Relaxed structures: Zn4GeSiO8

A uniaxial stress strained Zn4GeSiO8 along [100]. Positive strain is tensile. The atoms and the rest of the lattice relaxed, so that the only stress is the imposed one.

Zn4GeSiO8 (I-4), +1.5% uniaxial strain along [100], relaxed in PBEsol (VASP):
{"group": "C2", "cell": {"a": 10.058, "b": 6.505, "c": 7.036, "beta": 134.36}, "sites": [["Ge", "2b", 0, 0.2509, 0.5], ["O", "4c", 0.0172, 0.0991, 0.724], ["O", "4c", 0.0172, 0.6391, 0.8215], ["O", "4c", 0.1927, 0.3623, 0.2097], ["O", "4c", 0.2048, 0.3989, 0.6887], ["Si", "2a", 0, 0.4997, 0], ["Zn", "4c", 0.1533, 0.8687, 0.4048], ["Zn", "4c", 0.2488, 0.6317, 0.904]]}

Zn4GeSiO8 (I-4), +3% uniaxial strain along [100], relaxed in PBEsol (VASP):
{"group": "C2", "cell": {"a": 10.096, "b": 6.471, "c": 6.983, "beta": 133.72}, "sites": [["Ge", "2b", 0, 0.2519, 0.5], ["O", "4c", 0.0181, 0.6401, 0.8214], ["O", "4c", 0.0186, 0.0975, 0.7258], ["O", "4c", 0.1908, 0.3624, 0.2086], ["O", "4c", 0.2032, 0.3986, 0.6867], ["Si", "2a", 0, 0.4993, 0], ["Zn", "4c", 0.1529, 0.8689, 0.4046], ["Zn", "4c", 0.2489, 0.6319, 0.9058]]}

Zn4GeSiO8 (I-4), +4.5% uniaxial strain along [100], relaxed in PBEsol (VASP):
{"group": "C2", "cell": {"a": 10.134, "b": 6.437, "c": 6.927, "beta": 133.07}, "sites": [["Ge", "2b", 0, 0.2531, 0.5], ["O", "4c", 0.0187, 0.6409, 0.8209], ["O", "4c", 0.0197, 0.0963, 0.7275], ["O", "4c", 0.1891, 0.3626, 0.2074], ["O", "4c", 0.2019, 0.398, 0.6853], ["Si", "2a", 0, 0.4987, 0], ["Zn", "4c", 0.1526, 0.8691, 0.4043], ["Zn", "4c", 0.249, 0.6322, 0.9079]]}

Zn4GeSiO8 (I-4), +4.5% uniaxial strain along [100], other dimensions held, relaxed in PBEsol (VASP):
{"group": "C2", "cell": {"a": 10.247, "b": 6.541, "c": 7.085, "beta": 133.74}, "sites": [["Ge", "2b", 0, 0.2517, 0.5], ["O", "4c", 0.0212, 0.6419, 0.828], ["O", "4c", 0.0221, 0.0955, 0.7256], ["O", "4c", 0.1877, 0.3606, 0.2086], ["O", "4c", 0.1996, 0.4008, 0.6794], ["Si", "2a", 0, 0.4993, 0], ["Zn", "4c", 0.1515, 0.8694, 0.4026], ["Zn", "4c", 0.2491, 0.6314, 0.9042]]}
